Relaxed structures: TiMnSb

Films of TiMnSb with (001) faces were cut to different thicknesses. Each has the bulk's composition, and bare surfaces. Indices refer to the conventional cell of the ordered crystal (P4/nmm). The in-plane lattice was held at the bulk's, and all atoms relaxed.

TiMnSb (P4/nmm), relaxed in GAM (VASP):
{"group": "P4/nmm", "origin": 2, "cell": {"a": 4.055, "c": 6.199}, "sites": [["Mn", "2a", 0.25, 0.75, 0], ["Sb", "2c", 0.25, 0.25, 0.2669], ["Ti", "2c", 0.25, 0.25, 0.7516]]}

TiMnSb (P4/nmm), relaxed in WC (SIESTA):
{"group": "P4/nmm", "origin": 2, "cell": {"a": 4.091, "c": 6.071}, "sites": [["Mn", "2a", 0.25, 0.75, 0], ["Sb", "2c", 0.25, 0.25, 0.2763], ["Ti", "2c", 0.25, 0.25, 0.756]]}

The (001) surface of TiMnSb (P4/nmm), 6.0 Å film, relaxed in r2SCAN (VASP):
6
Lattice="4.1219 0 0 0 4.1219 0 0 0 16.2896" pbc="T T F"
Sb 2.061 0 6.447
Ti 0 2.061 6.724
Mn 0 0 8.145
Mn 2.061 2.061 8.145
Ti 2.061 0 9.566
Sb 0 2.061 9.843

The (001) surface of TiMnSb (P4/nmm), 6.0 Å film, relaxed in PBEsol (VASP):
6
Lattice="4.0678 0 0 0 4.0678 0 0 0 16.2896" pbc="T T F"
Sb 2.034 0 6.443
Ti 0 2.034 6.712
Mn 0 0 8.145
Mn 2.034 2.034 8.145
Ti 2.034 0 9.577
Sb 0 2.034 9.846

The (001) surface of TiMnSb (P4/nmm), 6.0 Å film, relaxed in GAM (VASP):
6
Lattice="4.0533 0 0 0 4.0533 0 0 0 16.2896" pbc="T T F"
Sb 2.027 0 6.435
Ti 0 2.027 6.676
Mn 0 0 8.145
Mn 2.027 2.027 8.145
Ti 2.027 0 9.613
Sb 0 2.027 9.855

The (001) surface of TiMnSb (P4/nmm), 6.0 Å film, relaxed in WC (SIESTA):
6
Lattice="4.0909 0 0 0 4.0909 0 0 0 16.2896" pbc="T T F"
Sb 2.045 0 6.398
Ti 0 2.045 6.73
Mn 0 0 8.145
Mn 2.045 2.045 8.145
Ti 2.045 0 9.559
Sb 0 2.045 9.891

The (001) surface of TiMnSb (P4/nmm), 12.1 Å film, relaxed in r2SCAN (VASP):
12
Lattice="4.1219 0 0 0 4.1219 0 0 0 22.3321" pbc="T T F"
Sb 2.061 0 6.453
Ti 0 2.061 6.71
Mn 0 0 8.139
Mn 2.061 2.061 8.139
Ti 2.061 0 9.602
Sb 0 2.061 9.789
Sb 2.061 0 12.543
Ti 0 2.061 12.73
Mn 0 0 14.194
Mn 2.061 2.061 14.194
Ti 2.061 0 15.622
Sb 0 2.061 15.879

The (001) surface of TiMnSb (P4/nmm), 12.1 Å film, relaxed in PBEsol (VASP):
12
Lattice="4.0678 0 0 0 4.0678 0 0 0 22.3321" pbc="T T F"
Sb 2.034 0 6.459
Ti 0 2.034 6.712
Mn 0 0 8.149
Mn 2.034 2.034 8.149
Ti 2.034 0 9.626
Sb 0 2.034 9.81
Sb 2.034 0 12.522
Ti 0 2.034 12.706
Mn 0 0 14.184
Mn 2.034 2.034 14.184
Ti 2.034 0 15.62
Sb 0 2.034 15.873

The (001) surface of TiMnSb (P4/nmm), 12.1 Å film, relaxed in GAM (VASP):
12
Lattice="4.0533 0 0 0 4.0533 0 0 0 22.3321" pbc="T T F"
Sb 2.027 0 6.365
Ti 0 2.027 6.597
Mn 0 0 8.068
Mn 2.027 2.027 8.068
Ti 2.027 0 9.597
Sb 0 2.027 9.734
Sb 2.027 0 12.598
Ti 0 2.027 12.735
Mn 0 0 14.264
Mn 2.027 2.027 14.264
Ti 2.027 0 15.735
Sb 0 2.027 15.967

The (001) surface of TiMnSb (P4/nmm), 12.1 Å film, relaxed in WC (SIESTA):
12
Lattice="4.0909 0 0 0 4.0909 0 0 0 22.3321" pbc="T T F"
Sb 2.045 0 6.404
Ti 0 2.045 6.712
Mn 0 0 8.136
Mn 2.045 2.045 8.136
Ti 2.045 0 9.599
Sb 0 2.045 9.829
Sb 2.045 0 12.503
Ti 0 2.045 12.734
Mn 0 0 14.196
Mn 2.045 2.045 14.196
Ti 2.045 0 15.62
Sb 0 2.045 15.928

The (001) surface of TiMnSb (P4/nmm), 18.1 Å film, relaxed in r2SCAN (VASP):
18
Lattice="4.1219 0 0 0 4.1219 0 0 0 28.3747" pbc="T T F"
Sb 2.061 0 6.448
Ti 0 2.061 6.709
Mn 0 0 8.135
Mn 2.061 2.061 8.135
Ti 2.061 0 9.601
Sb 0 2.061 9.782
Sb 2.061 0 12.549
Ti 0 2.061 12.719
Mn 0 0 14.187
Mn 2.061 2.061 14.187
Ti 2.061 0 15.656
Sb 0 2.061 15.826
Sb 2.061 0 18.592
Ti 0 2.061 18.774
Mn 0 0 20.239
Mn 2.061 2.061 20.239
Ti 2.061 0 21.666
Sb 0 2.061 21.927

The (001) surface of TiMnSb (P4/nmm), 18.1 Å film, relaxed in PBEsol (VASP):
18
Lattice="4.0678 0 0 0 4.0678 0 0 0 28.3747" pbc="T T F"
Sb 2.034 0 6.455
Ti 0 2.034 6.71
Mn 0 0 8.145
Mn 2.034 2.034 8.145
Ti 2.034 0 9.629
Sb 0 2.034 9.802
Sb 2.034 0 12.537
Ti 0 2.034 12.697
Mn 0 0 14.187
Mn 2.034 2.034 14.187
Ti 2.034 0 15.677
Sb 0 2.034 15.838
Sb 2.034 0 18.573
Ti 0 2.034 18.746
Mn 0 0 20.23
Mn 2.034 2.034 20.23
Ti 2.034 0 21.665
Sb 0 2.034 21.92

The (001) surface of TiMnSb (P4/nmm), 18.1 Å film, relaxed in GAM (VASP):
18
Lattice="4.0533 0 0 0 4.0533 0 0 0 28.3747" pbc="T T F"
Sb 2.027 0 6.276
Ti 0 2.027 6.507
Mn 0 0 7.979
Mn 2.027 2.027 7.979
Ti 2.027 0 9.517
Sb 0 2.027 9.641
Sb 2.027 0 12.528
Ti 0 2.027 12.643
Mn 0 0 14.187
Mn 2.027 2.027 14.187
Ti 2.027 0 15.732
Sb 0 2.027 15.847
Sb 2.027 0 18.734
Ti 0 2.027 18.858
Mn 0 0 20.396
Mn 2.027 2.027 20.396
Ti 2.027 0 21.867
Sb 0 2.027 22.099

The (001) surface of TiMnSb (P4/nmm), 18.1 Å film, relaxed in WC (SIESTA):
18
Lattice="4.0909 0 0 0 4.0909 0 0 0 28.3747" pbc="T T F"
Sb 2.045 0 6.391
Ti 0 2.045 6.7
Mn 0 0 8.123
Mn 2.045 2.045 8.123
Ti 2.045 0 9.59
Sb 0 2.045 9.812
Sb 2.045 0 12.505
Ti 0 2.045 12.714
Mn 0 0 14.187
Mn 2.045 2.045 14.187
Ti 2.045 0 15.66
Sb 0 2.045 15.87
Sb 2.045 0 18.563
Ti 0 2.045 18.785
Mn 0 0 20.252
Mn 2.045 2.045 20.252
Ti 2.045 0 21.675
Sb 0 2.045 21.984
